Relaxed structures: Sc6GeS5

In Sc6GeS5, one S atom in 20 (site 3 of 3) was replaced by B, P or Se. All runs used one cell of 48 atoms, in which the atoms and the lattice relaxed.

Sc6GeS5 (C2/m), relaxed in r2SCAN+rVV10:
{"group": "C2/m", "cell": {"a": 6.434, "b": 11.128, "c": 6.428, "beta": 109.4}, "sites": [["Ge", "2a", 0, 0, 0], ["S", "2d", 0, 0.5, 0.5], ["S", "4g", 0, 0.3333, 0], ["S", "4h", 0, 0.1672, 0.5], ["Sc", "4i", 0.2497, 0, 0.7507], ["Sc", "8j", 0.2495, 0.1664, 0.2498]]}

B substituting for S (site 3 of 3) in Sc6GeS5 (C2/m), 1 in 20, relaxed in r2SCAN:
48
Lattice="5.3733 5.5745 -6.08 5.3733 -5.5745 -6.08 -7.5234 -5.5745 -6.0633" pbc="T T T"
S 2.145 -3.714 -15.184
Sc -0.004 -7.435 -13.651
Sc 3.224 -5.589 -13.663
Sc 3.241 -1.847 -13.667
Sc 0.011 -3.724 -13.648
S 1.083 -1.853 -12.161
S 7.505 -1.836 -12.18
S -2.132 -7.41 -12.119
Ge 1.078 -5.575 -12.15
S 4.268 -3.716 -12.137
Ge -2.124 -0.045 -12.109
Ge 4.294 -0.001 -12.149
Sc 8.61 -0.009 -10.654
Sc -1.093 -9.301 -10.639
Sc 2.131 -7.421 -10.632
Sc 5.377 -1.86 -10.648
Sc 2.149 -0.014 -10.636
Sc -0.992 -5.406 -10.501
Sc 1.979 -3.699 -10.502
Sc -0.993 -1.985 -10.517
S 0 -7.447 -9.11
S -3.234 -5.582 -9.108
S 3.233 -5.582 -9.111
B 0 -3.686 -9.11
S 6.448 -3.711 -9.118
S -3.246 -1.869 -9.111
S 3.245 -1.869 -9.108
S 0 0.026 -9.11
S 6.448 0 -9.118
S 3.227 1.861 -9.115
Sc 0.991 -5.406 -7.718
Sc -1.98 -3.699 -7.717
Sc 0.992 -1.985 -7.702
Sc -5.389 -5.562 -7.569
Sc 4.3 -3.743 -7.578
Sc 4.286 -0.009 -7.582
Sc 1.092 1.848 -7.58
Sc 4.293 3.72 -7.581
S -4.269 -3.716 -6.082
S 2.157 -3.72 -6.066
S -1.084 -1.853 -6.058
Ge 2.123 -0.045 -6.11
S 5.366 1.855 -6.09
Sc -0.012 -3.724 -4.571
Sc 3.229 -1.855 -4.575
Sc 0.014 0.013 -4.571
Sc 3.222 1.832 -4.578
S 1.075 -1.865 -3.038

B substituting for S (site 3 of 3) in Sc6GeS5 (C2/m), 1 in 20, relaxed in PBEsol:
48
Lattice="5.3035 5.5035 -6.0036 5.3035 -5.5035 -6.0036 -7.4253 -5.5035 -5.9868" pbc="T T T"
S 2.122 -3.677 -14.995
Sc -0.008 -7.354 -13.496
Sc 3.197 -5.519 -13.502
Sc 0.003 -3.661 -13.494
Sc 3.185 -1.838 -13.508
S -2.099 -7.309 -11.962
Ge 1.065 -5.505 -11.998
S 4.204 -3.668 -11.98
S 1.067 -1.833 -12.006
S 7.402 -1.805 -12.032
Ge -2.095 -0.045 -11.956
Ge 4.238 -0.002 -11.995
Sc -1.061 -9.166 -10.493
Sc 2.118 -7.342 -10.486
Sc 5.311 -1.85 -10.498
Sc 2.106 -0.015 -10.491
Sc 8.477 -0.004 -10.511
Sc -1.001 -5.357 -10.379
Sc 1.98 -3.644 -10.377
Sc -0.979 -1.961 -10.388
S 0 -7.338 -8.995
S -3.188 -5.506 -8.995
S 3.188 -5.506 -8.994
S 6.364 -3.674 -9.003
B 0 -3.647 -8.995
S -3.199 -1.838 -9.002
S 3.198 -1.838 -8.988
S 0 0.018 -8.995
S 6.364 -0.001 -9.003
S 3.181 1.827 -8.999
Sc 1.001 -5.357 -7.611
Sc -1.981 -3.644 -7.613
Sc 0.979 -1.961 -7.602
Sc -5.296 -5.494 -7.485
Sc 4.243 -3.678 -7.489
Sc 4.251 -0.004 -7.496
Sc 1.06 1.841 -7.497
Sc 4.23 3.657 -7.503
S -4.204 -3.668 -6.01
S 2.126 -3.668 -5.992
S -1.068 -1.833 -5.984
Ge 2.094 -0.045 -6.034
S 5.299 1.836 -6.011
Sc -0.003 -3.661 -4.496
Sc 3.195 -1.846 -4.5
Sc -0.008 0.009 -4.501
Sc 3.182 1.826 -4.514
S 1.061 -1.831 -3

B substituting for S (site 3 of 3) in Sc6GeS5 (C2/m), 1 in 20, relaxed in r2SCAN+rVV10:
48
Lattice="5.354 5.5561 -6.0592 5.354 -5.5561 -6.0592 -7.4984 -5.5561 -6.0444" pbc="T T T"
S 2.136 -3.702 -15.134
Sc -0.007 -7.412 -13.609
Sc 3.213 -5.571 -13.62
Sc 0.008 -3.709 -13.605
Sc 3.225 -1.843 -13.623
S -2.125 -7.383 -12.078
Ge 1.073 -5.558 -12.11
S 4.248 -3.704 -12.094
S 1.077 -1.847 -12.121
S 7.475 -1.827 -12.141
Ge -2.118 -0.045 -12.069
Ge 4.277 -0.001 -12.108
Sc -1.089 -9.267 -10.603
Sc 2.126 -7.399 -10.595
Sc 5.357 -1.856 -10.61
Sc 2.138 -0.015 -10.598
Sc 8.575 -0.007 -10.616
Sc -0.994 -5.394 -10.47
Sc 1.977 -3.686 -10.47
Sc -0.991 -1.978 -10.484
S -0.002 -7.422 -9.08
S -3.225 -5.563 -9.079
S 3.221 -5.563 -9.081
B -0.002 -3.676 -9.08
S 6.424 -3.699 -9.087
S -3.236 -1.862 -9.083
S 3.233 -1.862 -9.076
S -0.002 0.025 -9.08
S 6.424 0 -9.087
S 3.214 1.854 -9.085
Sc 0.99 -5.394 -7.689
Sc -1.981 -3.686 -7.689
Sc 0.988 -1.978 -7.675
Sc 4.285 -3.727 -7.553
Sc 4.273 -0.007 -7.558
Sc 1.085 1.845 -7.556
Sc 4.276 3.705 -7.558
Sc -5.368 -5.543 -7.547
S -4.252 -3.704 -6.065
Ge 2.115 -0.045 -6.09
S 5.347 1.849 -6.069
S 2.148 -3.707 -6.046
S -1.08 -1.847 -6.038
Sc -0.012 -3.709 -4.554
Sc 3.219 -1.851 -4.557
Sc 0.011 0.013 -4.553
Sc 3.21 1.829 -4.562
S 1.07 -1.858 -3.028

B substituting for S (site 3 of 3) in Sc6GeS5 (C2/m), 1 in 20, relaxed in HSE06:
48
Lattice="5.3555 5.5558 -6.06 5.3555 -5.5558 -6.06 -7.4995 -5.5558 -6.0444" pbc="T T T"
S 2.135 -3.7 -15.134
Sc -0.008 -7.414 -13.61
Sc 3.217 -5.576 -13.622
Sc 0.011 -3.71 -13.603
Sc 3.232 -1.841 -13.624
S -2.124 -7.383 -12.078
Ge 1.076 -5.558 -12.114
S 4.249 -3.705 -12.098
S 1.079 -1.844 -12.127
S 7.477 -1.827 -12.142
Ge -2.115 -0.049 -12.068
Ge 4.277 -0.002 -12.107
Sc -1.095 -9.267 -10.605
Sc 2.121 -7.397 -10.596
Sc 5.361 -1.858 -10.611
Sc 2.136 -0.021 -10.598
Sc 8.582 -0.011 -10.621
Sc -0.986 -5.379 -10.463
Sc 1.965 -3.685 -10.463
Sc -0.987 -1.982 -10.478
S -0.001 -7.427 -9.08
S -3.226 -5.566 -9.078
S 3.223 -5.566 -9.083
B -0.001 -3.671 -9.08
S 6.426 -3.695 -9.088
S -3.241 -1.865 -9.083
S 3.239 -1.865 -9.077
S -0.001 0.033 -9.08
S 6.426 0.002 -9.088
S 3.218 1.856 -9.087
Sc 0.984 -5.379 -7.697
Sc -1.968 -3.685 -7.698
Sc 0.985 -1.982 -7.683
Sc 4.282 -3.732 -7.553
Sc 4.271 -0.011 -7.555
Sc 1.092 1.844 -7.555
Sc 4.275 3.709 -7.556
Sc -5.373 -5.538 -7.547
S -4.251 -3.705 -6.063
Ge 2.113 -0.049 -6.093
S 5.347 1.849 -6.075
S 2.15 -3.707 -6.041
S -1.081 -1.844 -6.033
Sc -0.014 -3.71 -4.558
Sc 3.222 -1.847 -4.56
Sc 0.015 0.018 -4.553
Sc 3.215 1.824 -4.563
S 1.071 -1.862 -3.028

P substituting for S (site 3 of 3) in Sc6GeS5 (C2/m), 1 in 20, relaxed in r2SCAN:
48
Lattice="5.3785 5.5878 -6.0877 5.3785 -5.5878 -6.0877 -7.5475 -5.5878 -6.0857" pbc="T T T"
S 2.135 -3.719 -15.214
Sc -0.019 -7.447 -13.69
Sc 3.209 -5.589 -13.688
Sc -0.007 -3.733 -13.693
Sc 3.223 -1.858 -13.692
S -2.168 -7.448 -12.171
Ge 1.064 -5.59 -12.177
S 4.293 -3.725 -12.174
S 1.066 -1.856 -12.185
S 7.525 -1.86 -12.177
Ge -2.166 -0.009 -12.169
Ge 4.293 -0.002 -12.172
Sc -1.107 -9.323 -10.656
Sc 2.133 -7.445 -10.656
Sc 5.376 -1.859 -10.658
Sc 2.148 -0.001 -10.66
Sc 8.615 0 -10.66
Sc -1.076 -5.555 -10.636
Sc 2.107 -3.723 -10.626
Sc -1.077 -1.885 -10.631
S -0.011 -7.467 -9.13
S -3.253 -5.595 -9.129
S 3.231 -5.595 -9.132
P -0.011 -3.719 -9.13
S 6.452 -3.717 -9.131
S -3.257 -1.866 -9.13
S 3.235 -1.866 -9.131
S -0.011 0.016 -9.13
S 6.452 0.002 -9.131
S 3.222 1.869 -9.134
Sc -5.411 -5.581 -7.601
Sc 1.055 -5.555 -7.624
Sc -2.129 -3.723 -7.634
Sc 4.303 -3.736 -7.605
Sc 1.055 -1.885 -7.629
Sc 4.289 0 -7.602
Sc 1.085 1.853 -7.604
Sc 4.3 3.728 -7.602
S -4.315 -3.725 -6.087
S 2.153 -3.726 -6.077
S -1.088 -1.856 -6.075
Ge 2.144 -0.009 -6.092
S 5.373 1.862 -6.098
Sc -0.015 -3.733 -4.568
Sc 3.226 -1.86 -4.573
Sc 0.01 0.007 -4.572
Sc 3.222 1.852 -4.57
S 1.074 -1.871 -3.044

P substituting for S (site 3 of 3) in Sc6GeS5 (C2/m), 1 in 20, relaxed in PBEsol:
48
Lattice="5.3103 5.5165 -6.0092 5.3103 -5.5165 -6.0092 -7.4535 -5.5165 -6.0089" pbc="T T T"
S 2.107 -3.683 -15.02
Sc -0.028 -7.366 -13.529
Sc 3.185 -5.517 -13.522
Sc -0.02 -3.669 -13.533
Sc 3.17 -1.85 -13.53
Ge 1.049 -5.518 -12.02
S 4.239 -3.676 -12.018
S 1.05 -1.836 -12.027
S 7.431 -1.839 -12.019
Ge -2.142 -0.006 -12.015
Ge 4.238 -0.001 -12.016
Sc -1.081 -9.186 -10.506
Sc 2.117 -7.367 -10.507
Sc -1.088 -5.498 -10.5
Sc 2.1 -3.661 -10.487
Sc -1.061 -1.867 -10.49
Sc 5.315 -1.85 -10.507
Sc 2.101 0 -10.514
Sc 8.485 0.002 -10.512
S -0.012 -7.358 -9.014
S -3.21 -5.521 -9.012
S 3.186 -5.521 -9.015
P -0.012 -3.684 -9.014
S 6.37 -3.68 -9.014
S -3.213 -1.831 -9.014
S 3.189 -1.831 -9.014
S -0.012 0.011 -9.014
S 6.37 0.001 -9.014
S 3.18 1.834 -9.016
Sc -5.323 -5.513 -7.515
Sc 1.064 -5.498 -7.527
Sc -2.124 -3.661 -7.54
Sc 4.24 -3.671 -7.522
Sc 1.037 -1.867 -7.537
Sc 4.255 0.002 -7.515
Sc 1.057 1.847 -7.521
Sc 4.237 3.664 -7.52
S -4.263 -3.676 -6.009
S 2.123 -3.676 -6.002
S -1.074 -1.836 -6.001
S 5.309 -1.839 -6.009
Ge 2.119 -0.006 -6.012
S 5.306 1.841 -6.016
Sc -0.004 -3.669 -4.495
Sc 3.193 -1.852 -4.498
Sc -0.011 0.004 -4.503
Sc 3.19 1.846 -4.497
S 1.06 -1.835 -3.005

P substituting for S (site 3 of 3) in Sc6GeS5 (C2/m), 1 in 20, relaxed in r2SCAN+rVV10:
48
Lattice="5.3605 5.5691 -6.068 5.3605 -5.5691 -6.068 -7.5221 -5.5691 -6.0661" pbc="T T T"
S 2.128 -3.708 -15.165
Sc -0.009 -3.718 -13.65
Sc -0.02 -7.424 -13.648
Sc 3.2 -5.57 -13.646
Sc 3.21 -1.854 -13.65
S -2.161 -7.423 -12.132
Ge 1.06 -5.571 -12.137
S 4.278 -3.712 -12.135
S 1.062 -1.85 -12.146
S 7.5 -1.854 -12.138
Ge -2.16 -0.008 -12.13
Ge 4.278 -0.002 -12.132
Sc -1.101 -9.289 -10.62
Sc 2.128 -7.423 -10.62
Sc -1.077 -5.54 -10.603
Sc 2.104 -3.708 -10.593
Sc -1.073 -1.879 -10.597
Sc 5.359 -1.855 -10.622
Sc 2.138 -0.001 -10.624
Sc 8.583 0.001 -10.624
S -0.011 -7.441 -9.101
S -3.241 -5.576 -9.099
S 3.219 -5.576 -9.103
P -0.011 -3.708 -9.101
S 6.43 -3.705 -9.102
S -3.245 -1.859 -9.1
S 3.223 -1.859 -9.101
S -0.011 0.015 -9.101
S 6.43 0.002 -9.102
S 3.211 1.862 -9.104
Sc -5.389 -5.563 -7.579
Sc 1.055 -5.54 -7.599
Sc -2.126 -3.708 -7.609
Sc 4.288 -3.721 -7.583
Sc 1.051 -1.879 -7.604
Sc 4.278 0.001 -7.58
Sc 1.079 1.85 -7.581
Sc 4.284 3.713 -7.58
S -4.3 -3.712 -6.067
S 2.145 -3.713 -6.058
S -1.084 -1.85 -6.056
Ge 2.138 -0.008 -6.072
S 5.355 1.856 -6.078
Sc -0.013 -3.718 -4.551
Sc 3.216 -1.856 -4.556
Sc 0.007 0.006 -4.555
Sc 3.213 1.849 -4.553
S 1.07 -1.864 -3.034

P substituting for S (site 3 of 3) in Sc6GeS5 (C2/m), 1 in 20, relaxed in HSE06:
48
Lattice="5.3607 5.5675 -6.0629 5.3607 -5.5675 -6.0629 -7.5253 -5.5675 -6.0635" pbc="T T T"
S 2.125 -3.704 -15.154
Sc -0.024 -7.423 -13.642
Sc 3.197 -5.571 -13.637
Sc -0.008 -3.72 -13.642
Sc 3.211 -1.852 -13.641
S -2.163 -7.419 -12.123
Ge 1.058 -5.57 -12.13
S 4.276 -3.712 -12.127
S 7.498 -1.852 -12.129
S 1.06 -1.848 -12.14
Ge -2.162 -0.01 -12.122
Ge 4.277 -0.003 -12.122
Sc -1.109 -9.289 -10.612
Sc 2.124 -7.419 -10.611
Sc -1.076 -5.532 -10.593
Sc 2.097 -3.708 -10.58
Sc -1.075 -1.88 -10.586
Sc 5.359 -1.855 -10.61
Sc 2.138 -0.003 -10.615
Sc 8.587 0.001 -10.615
S -0.013 -7.443 -9.095
S -3.244 -5.575 -9.093
S 3.219 -5.575 -9.096
P -0.013 -3.704 -9.095
S 6.43 -3.7 -9.094
S -3.25 -1.861 -9.095
S 3.224 -1.861 -9.094
S -0.013 0.018 -9.095
S 6.43 0.003 -9.094
S 3.211 1.864 -9.098
Sc -5.397 -5.556 -7.577
Sc 1.05 -5.532 -7.596
Sc -2.122 -3.708 -7.609
Sc 4.288 -3.723 -7.578
Sc 1.05 -1.88 -7.603
Sc 4.274 0.001 -7.574
Sc 1.084 1.847 -7.577
Sc 4.283 3.714 -7.574
S -4.301 -3.712 -6.063
S 2.145 -3.712 -6.051
Ge 2.136 -0.01 -6.068
S 5.355 1.855 -6.075
S -1.085 -1.848 -6.049
Sc 3.217 -1.853 -4.552
Sc -0.017 -3.72 -4.547
Sc 0.011 0.012 -4.549
Sc 3.212 1.845 -4.548
S 1.07 -1.867 -3.032

Se substituting for S (site 3 of 3) in Sc6GeS5 (C2/m), 1 in 20, relaxed in r2SCAN:
48
Lattice="5.379 5.5946 -6.0977 5.379 -5.5946 -6.0977 -7.5531 -5.5946 -6.1002" pbc="T T T"
S 2.129 -3.721 -15.245
Sc -0.016 -7.452 -13.722
Sc 3.205 -5.594 -13.716
Sc -0.021 -3.736 -13.719
Sc 3.217 -1.86 -13.716
Ge 1.058 -5.596 -12.199
S -2.172 -3.729 -12.197
S 4.317 -3.731 -12.211
S 1.057 -1.864 -12.2
S 7.54 -1.883 -12.178
Ge 4.293 -0.001 -12.195
Sc -1.099 -9.327 -10.675
Sc 2.133 -7.454 -10.678
Sc -1.121 -5.66 -10.731
Sc 2.203 -3.736 -10.73
Sc 5.367 -1.858 -10.672
Sc -1.13 -1.805 -10.715
Sc 2.146 0 -10.678
Sc 8.609 0 -10.674
S 3.219 -5.597 -9.153
S 3.215 -1.866 -9.153
S -0.014 -7.467 -9.148
S -3.247 -5.597 -9.143
Se -0.014 -3.731 -9.148
S 6.452 -3.722 -9.147
S -3.244 -1.866 -9.144
S -0.014 0.001 -9.148
S 6.452 0 -9.147
S 3.221 1.874 -9.149
Sc 1.093 -5.66 -7.565
Sc -5.408 -5.598 -7.621
Sc -2.232 -3.736 -7.566
Sc 4.294 -3.726 -7.633
Sc 1.102 -1.805 -7.581
Sc 4.295 0 -7.62
Sc 1.071 1.862 -7.622
Sc 4.309 3.736 -7.623
Ge 5.363 -5.574 -6.115
S -4.345 -3.731 -6.085
S 2.144 -3.729 -6.099
S -1.085 -1.864 -6.096
S 5.364 -1.883 -6.116
Ge 2.162 0.021 -6.081
Sc -0.007 -3.736 -4.577
Sc 3.216 -1.859 -4.573
Sc 0.001 -0.004 -4.578
Sc 3.231 1.869 -4.563
S 1.073 -1.872 -3.049

Se substituting for S (site 3 of 3) in Sc6GeS5 (C2/m), 1 in 20, relaxed in PBEsol:
48
Lattice="5.3124 5.523 -6.0192 5.3124 -5.523 -6.0192 -7.4596 -5.523 -6.0216" pbc="T T T"
S 2.102 -3.685 -15.047
Sc -0.027 -7.372 -13.558
Sc -0.032 -3.673 -13.557
Sc 3.168 -1.853 -13.553
Sc 3.185 -5.521 -13.547
S 4.268 -3.682 -12.056
Ge 1.044 -5.523 -12.04
S -2.145 -3.68 -12.038
S 7.45 -1.866 -12.018
S 1.043 -1.842 -12.042
Sc -1.131 -5.592 -10.586
Sc 2.19 -3.671 -10.58
Sc -1.109 -1.793 -10.566
Sc -1.078 -9.192 -10.521
Sc 2.117 -7.376 -10.527
Sc 5.312 -1.849 -10.522
Sc 2.1 0.002 -10.532
Sc 8.482 0.001 -10.525
S -0.014 -7.359 -9.03
S -3.205 -5.526 -9.024
S 3.177 -5.526 -9.037
Se -0.014 -3.698 -9.03
S 6.372 -3.686 -9.029
S -3.202 -1.828 -9.024
S 3.175 -1.828 -9.037
S -0.014 0.001 -9.03
S 6.372 -0.001 -9.029
S 3.183 1.838 -9.032
Sc 4.229 -3.662 -7.553
Sc 1.103 -5.592 -7.474
Sc -5.322 -5.527 -7.533
Sc -2.218 -3.671 -7.481
Sc 1.081 -1.793 -7.495
Sc 4.262 0.001 -7.533
Sc 1.051 1.854 -7.54
Sc 4.246 3.671 -7.539
Ge -1.072 -5.523 -6.02
Ge 5.294 -5.5 -6.038
S -4.296 -3.682 -6.005
S 2.118 -3.68 -6.023
S 5.294 -1.866 -6.04
S -1.071 -1.842 -6.019
Ge 2.137 0.023 -6
Sc 0.005 -3.673 -4.503
Sc 3.185 -1.852 -4.5
Sc -0.018 -0.004 -4.508
Sc 3.202 1.861 -4.485
S 1.06 -1.836 -3.01

Se substituting for S (site 3 of 3) in Sc6GeS5 (C2/m), 1 in 20, relaxed in r2SCAN+rVV10:
48
Lattice="5.3613 5.5754 -6.0766 5.3613 -5.5754 -6.0766 -7.5285 -5.5754 -6.0792" pbc="T T T"
S 2.122 -3.709 -15.192
Sc -0.018 -7.429 -13.676
Sc 3.198 -5.575 -13.67
Sc -0.024 -3.721 -13.674
Sc 3.206 -1.856 -13.67
Ge 1.054 -5.576 -12.157
S -2.165 -3.716 -12.155
S 4.303 -3.718 -12.169
S 1.053 -1.858 -12.158
Ge 4.278 -0.001 -12.153
S 7.516 -1.877 -12.136
Sc -1.12 -5.64 -10.691
Sc 2.197 -3.72 -10.69
Sc -1.125 -1.802 -10.676
Sc -1.094 -9.292 -10.636
Sc 2.127 -7.432 -10.639
Sc 5.351 -1.854 -10.634
Sc 2.135 0.001 -10.64
Sc 8.577 0 -10.635
S -0.014 -7.44 -9.116
S -3.236 -5.578 -9.112
S 3.207 -5.578 -9.121
Se -0.014 -3.719 -9.116
S 6.431 -3.71 -9.115
S -3.233 -1.858 -9.112
S 3.205 -1.858 -9.121
S -0.014 0.001 -9.116
S 6.431 -0.001 -9.115
S 3.211 1.866 -9.117
Sc -5.387 -5.579 -7.597
Sc 4.277 -3.711 -7.608
Sc 1.096 -1.802 -7.557
Sc 4.284 0 -7.596
Sc 1.066 1.858 -7.597
Sc 4.294 3.72 -7.598
Sc 1.092 -5.64 -7.542
Sc -2.225 -3.72 -7.543
Ge 5.345 -5.555 -6.094
S -4.331 -3.718 -6.064
S 2.137 -3.716 -6.078
S -1.081 -1.858 -6.075
S 5.346 -1.877 -6.095
Ge 2.155 0.021 -6.06
Sc -0.004 -3.721 -4.559
Sc 3.206 -1.855 -4.556
Sc -0.002 -0.004 -4.56
Sc 3.223 1.864 -4.545
S 1.069 -1.865 -3.039

Se substituting for S (site 3 of 3) in Sc6GeS5 (C2/m), 1 in 20, relaxed in HSE06:
48
Lattice="5.3609 5.5734 -6.0717 5.3609 -5.5734 -6.0717 -7.5314 -5.5734 -6.0773" pbc="T T T"
S 2.12 -3.704 -15.183
Sc -0.017 -7.422 -13.669
Sc 3.191 -5.572 -13.661
Sc -0.028 -3.721 -13.67
Sc 3.204 -1.854 -13.662
S 4.303 -3.719 -12.16
Ge 1.051 -5.573 -12.149
S -2.167 -3.716 -12.145
S 1.05 -1.857 -12.15
S 7.516 -1.877 -12.125
Sc -1.121 -5.646 -10.689
Sc 2.198 -3.719 -10.687
Sc -1.13 -1.795 -10.671
Sc -1.096 -9.29 -10.627
Sc 2.124 -7.427 -10.632
Sc 5.345 -1.849 -10.625
Sc 2.138 0.001 -10.632
Sc 8.578 0 -10.624
S -0.016 -7.439 -9.111
S -3.238 -5.575 -9.107
S 3.205 -5.575 -9.115
Se -0.016 -3.717 -9.111
S 6.43 -3.706 -9.108
S -3.233 -1.861 -9.107
S 3.2 -1.861 -9.115
S -0.016 -0.001 -9.111
S 6.43 -0.003 -9.108
S 3.208 1.869 -9.111
Sc -5.393 -5.583 -7.594
Sc 4.279 -3.709 -7.605
Sc 1.098 -1.795 -7.551
Sc 4.281 0 -7.592
Sc 1.063 1.857 -7.595
Sc 4.298 3.719 -7.595
Sc 1.088 -5.646 -7.533
Sc -2.23 -3.719 -7.535
Ge -1.084 -5.573 -6.073
Ge 5.344 -5.55 -6.09
S -4.336 -3.719 -6.062
S 2.135 -3.716 -6.077
S -1.083 -1.857 -6.072
S 5.344 -1.877 -6.092
Ge 2.155 0.023 -6.055
Sc -0.005 -3.721 -4.552
Sc -0.001 -0.009 -4.556
Sc 3.201 -1.854 -4.55
Sc 3.219 1.865 -4.54
S 1.069 -1.866 -3.037
